Relaxed structures: CoSe

Films of CoSe with (10-10) faces were cut to different thicknesses. Each has the bulk's composition, and bare surfaces. The in-plane lattice was held at the bulk's, and all atoms relaxed.

The (10-10) surface of CoSe (P63/mmc), 6.2 Å film, relaxed in PBEsol (VASP):
8
Lattice="3.5508 0 0 0 5.1044 0 0 0 18.1306" pbc="T T F"
Se 0 1.276 6.582
Co 1.775 0.06 7.723
Co 1.775 2.492 7.723
Se 0 3.828 8.411
Se 1.775 1.276 9.72
Co 0 2.612 10.407
Co 0 5.044 10.407
Se 1.775 3.828 11.548

The (10-10) surface of CoSe (P63/mmc), 9.2 Å film, relaxed in PBEsol (VASP):
12
Lattice="3.5508 0 0 0 5.1044 0 0 0 21.2086" pbc="T T F"
Se 0 1.276 6.585
Co 1.775 0.042 7.684
Co 1.775 2.51 7.684
Se 0 3.828 8.502
Se 1.775 1.276 9.642
Co 0 0 10.604
Co 0 2.552 10.604
Se 1.775 3.828 11.567
Se 0 1.276 12.707
Co 1.775 2.594 13.524
Co 1.775 5.062 13.524
Se 0 3.828 14.623

The (10-10) surface of CoSe (P63/mmc), 12.3 Å film, relaxed in PBEsol (VASP):
16
Lattice="3.5508 0 0 0 5.1044 0 0 0 24.2867" pbc="T T F"
Se 0 1.276 6.597
Co 1.775 0.044 7.691
Co 1.775 2.509 7.691
Se 0 3.828 8.512
Se 1.775 1.276 9.645
Co 0 0 10.602
Co 0 2.552 10.602
Se 1.775 3.828 11.619
Se 0 1.276 12.668
Co 1.775 0 13.684
Co 1.775 2.552 13.684
Se 0 3.828 14.641
Se 1.775 1.276 15.774
Co 0 2.596 16.596
Co 0 5.061 16.596
Se 1.776 3.828 17.69
